Triclinic AlGa3Ge4O14 from first principles

AlGa3Ge4O14 was modelled from Al2Ge2O7 (C2/c) by replacing 75% of the Al by Ga in an ordered pattern.

Method
The geometry is from r2SCAN (VASP, 520 eV cutoff). Single-point runs followed with the hybrid HSE06 (VASP). Values from PBEsol (VASP) follow a separate relaxation.

Computing times, on virtual CPUs of a shared Intel Xeon server
Method | k-points | One run
r2SCAN (VASP) | 4×4×3 | 4.7 min on 6 CPUs
PBEsol (VASP) | 4×4×3 | 5.7 min on 2 CPUs
TPSS (VASP) | 4×4×3 | 5.7 min on 4 CPUs
mTASK (VASP) | 4×4×3 | 15 min on 6 CPUs
PBEsol0 (VASP) | 3×3×1 | 4.5 min on 16 CPUs
HSE06 (VASP) | 3×3×1 | 5.3 min on 16 CPUs
One run is the wall time to compute the 22-atom cell from scratch, at fixed geometry with those k-points, plus any analysis of its bands, orbitals and charges, which differs between methods.

Structure
The crystal is triclinic (P1). Its primitive cell in POSCAR format:
AlGa3Ge4O14
1.0
3.5944 -3.9617 -0.0197
3.6199 3.9854 -0.0276
-3.5153 -0.0207 9.1882
O Ga Al Ge
14 3 1 4
Direct
0.3191 0.6843 0.7514
0.672 0.3312 0.2499
0.0314 0.1872 0.6061
0.9931 0.8122 0.3974
0.8139 0.9745 0.8886
0.1864 0.0226 0.1067
0.9333 0.4765 0.8653
0.065 0.5201 0.1335
0.5126 0.0627 0.6292
0.4788 0.9465 0.371
0.764 0.6161 0.5938
0.215 0.3525 0.4001
0.3866 0.24 0.9047
0.625 0.7743 0.1022
0.1064 0.2509 0.9786
0.8939 0.7482 0.0202
0.7521 0.896 0.5212
0.2509 0.0969 0.4794
0.9951 0.4897 0.2968
0.0055 0.5059 0.7023
0.5069 0.0138 0.207
0.4929 0.9977 0.7947

Properties
Property | Method and value
Band gap (eV) | r2SCAN gives 3.65, HSE06 gives 4.93, PBEsol gives 2.92
Formation energy (eV/atom) | r2SCAN gives −2.076, PBEsol gives −1.952
Volume per atom (Å³) | r2SCAN gives 11.94, PBEsol gives 11.95
Harmonic-mean electron mass (m_e) | r2SCAN gives 0.334, PBEsol gives 0.317

In r2SCAN the gap is direct; the valence edge is mainly O p; the conduction edge is mainly O s, Ge s and Ga s.

Stability
At 0 K, the machine-learned potential SevenNet-l3i5 finds no imaginary vibration at the zone centre.